Relaxed structures: Zr4TiNb3Ge4

In Zr4TiNb3Ge4, every Nb atom was replaced by Hf or Ta. Each began in the structure of Zr4TiNb3Ge4, and the atoms and the lattice relaxed within its symmetry.

Zr4TiNb3Ge4 (I-42m), relaxed in LDA (GPAW):
{"group": "I-42m", "cell": {"a": 5.326, "c": 14.865}, "sites": [["Ge", "8i", 0.2469, 0.2469, 0.1316], ["Nb", "2b", 0, 0, 0.5], ["Nb", "4c", 0, 0.5, 0], ["Ti", "2a", 0, 0, 0], ["Zr", "8i", 0.2486, 0.2486, 0.3187]]}

Zr4TiNb3Ge4 (I-42m), relaxed in MS-B86bl (VASP):
{"group": "I-42m", "cell": {"a": 5.421, "c": 15.063}, "sites": [["Ge", "8i", 0.2475, 0.2475, 0.1305], ["Nb", "2b", 0, 0, 0.5], ["Nb", "4c", 0, 0.5, 0], ["Ti", "2a", 0, 0, 0], ["Zr", "8i", 0.2489, 0.2489, 0.3189]]}

Zr4TiNb3Ge4 (I-42m), relaxed in HSE06 (our DFT code):
{"group": "I-42m", "cell": {"a": 5.41, "c": 15.058}, "sites": [["Ge", "8i", 0.2474, 0.2474, 0.1302], ["Nb", "2b", 0, 0, 0.5], ["Nb", "4c", 0, 0.5, 0], ["Ti", "2a", 0, 0, 0], ["Zr", "8i", 0.2489, 0.2489, 0.3186]]}

Zr4TiNb3Ge4 (I-42m), relaxed in AM05 (SIESTA):
{"group": "I-42m", "cell": {"a": 5.386, "c": 14.99}, "sites": [["Ge", "8i", 0.247, 0.247, 0.1315], ["Nb", "2b", 0, 0, 0.5], ["Nb", "4c", 0, 0.5, 0], ["Ti", "2a", 0, 0, 0], ["Zr", "8i", 0.2487, 0.2487, 0.319]]}

Zr4Hf3TiGe4 (I-42m), relaxed in PBEsol (our DFT code):
{"group": "I-42m", "cell": {"a": 5.488, "c": 15.078}, "sites": [["Ge", "8i", 0.2461, 0.2461, 0.1352], ["Hf", "2b", 0, 0, 0.5], ["Hf", "4c", 0, 0.5, 0], ["Ti", "2a", 0, 0, 0], ["Zr", "8i", 0.2489, 0.2489, 0.3204]]}

Zr4Hf3TiGe4 (I-42m), relaxed in r2SCAN+SOC (our DFT code):
{"group": "I-42m", "cell": {"a": 5.554, "c": 15.136}, "sites": [["Ge", "8i", 0.2466, 0.2466, 0.1347], ["Hf", "2b", 0, 0, 0.5], ["Hf", "4c", 0, 0.5, 0], ["Ti", "2a", 0, 0, 0], ["Zr", "8i", 0.2494, 0.2494, 0.3212]]}

Zr4Ta3TiGe4 (I-42m), relaxed in PBEsol (our DFT code):
{"group": "I-42m", "cell": {"a": 5.389, "c": 14.924}, "sites": [["Ge", "8i", 0.2473, 0.2473, 0.1311], ["Ta", "2b", 0, 0, 0.5], ["Ta", "4c", 0, 0.5, 0], ["Ti", "2a", 0, 0, 0], ["Zr", "8i", 0.2488, 0.2488, 0.3194]]}

Zr4Ta3TiGe4 (I-42m), relaxed in LDA (GPAW):
{"group": "I-42m", "cell": {"a": 5.341, "c": 14.813}, "sites": [["Ge", "8i", 0.2471, 0.2471, 0.1315], ["Ta", "2b", 0, 0, 0.5], ["Ta", "4c", 0, 0.5, 0], ["Ti", "2a", 0, 0, 0], ["Zr", "8i", 0.2487, 0.2487, 0.3194]]}

Zr4Ta3TiGe4 (I-42m), relaxed in MS-B86bl (VASP):
{"group": "I-42m", "cell": {"a": 5.424, "c": 15.009}, "sites": [["Ge", "8i", 0.2478, 0.2478, 0.1305], ["Ta", "2b", 0, 0, 0.5], ["Ta", "4c", 0, 0.5, 0], ["Ti", "2a", 0, 0, 0], ["Zr", "8i", 0.2489, 0.2489, 0.3196]]}

Zr4Ta3TiGe4 (I-42m), relaxed in r2SCAN+SOC (our DFT code):
{"group": "I-42m", "cell": {"a": 5.435, "c": 15.026}, "sites": [["Ge", "8i", 0.248, 0.248, 0.1304], ["Ta", "2b", 0, 0, 0.5], ["Ta", "4c", 0, 0.5, 0], ["Ti", "2a", 0, 0, 0], ["Zr", "8i", 0.2491, 0.2491, 0.3196]]}

Zr4Ta3TiGe4 (I-42m), relaxed in HSE06 (our DFT code):
{"group": "I-42m", "cell": {"a": 5.425, "c": 15.012}, "sites": [["Ge", "8i", 0.2478, 0.2478, 0.1302], ["Ta", "2b", 0, 0, 0.5], ["Ta", "4c", 0, 0.5, 0], ["Ti", "2a", 0, 0, 0], ["Zr", "8i", 0.249, 0.249, 0.3192]]}

Zr4Ta3TiGe4 (I-42m), relaxed in AM05 (SIESTA):
{"group": "I-42m", "cell": {"a": 5.395, "c": 14.933}, "sites": [["Ge", "8i", 0.2474, 0.2474, 0.1314], ["Ta", "2b", 0, 0, 0.5], ["Ta", "4c", 0, 0.5, 0], ["Ti", "2a", 0, 0, 0], ["Zr", "8i", 0.2489, 0.2489, 0.3197]]}

Zr4Hf3TiGe4 (I-42m), held on the lattice of Zr4TiNb3Ge4, relaxed in r2SCAN (our DFT code):
{"group": "I-42m", "cell": {"a": 5.427, "c": 15.102}, "sites": [["Ge", "8i", 0.2463, 0.2463, 0.135], ["Hf", "2b", 0, 0, 0.5], ["Hf", "4c", 0, 0.5, 0], ["Ti", "2a", 0, 0, 0], ["Zr", "8i", 0.2489, 0.2489, 0.3198]]}

Zr4Hf3TiGe4 (I-42m), held on the lattice of Zr4TiNb3Ge4, relaxed in PBEsol (our DFT code):
{"group": "I-42m", "cell": {"a": 5.376, "c": 14.978}, "sites": [["Ge", "8i", 0.2458, 0.2458, 0.1354], ["Hf", "2b", 0, 0, 0.5], ["Hf", "4c", 0, 0.5, 0], ["Ti", "2a", 0, 0, 0], ["Zr", "8i", 0.2484, 0.2484, 0.3194]]}

Zr4Hf3TiGe4 (I-42m), held on the lattice of Zr4TiNb3Ge4, relaxed in r2SCAN+SOC (our DFT code):
{"group": "I-42m", "cell": {"a": 5.427, "c": 15.101}, "sites": [["Ge", "8i", 0.2464, 0.2464, 0.1349], ["Hf", "2b", 0, 0, 0.5], ["Hf", "4c", 0, 0.5, 0], ["Ti", "2a", 0, 0, 0], ["Zr", "8i", 0.249, 0.249, 0.3198]]}
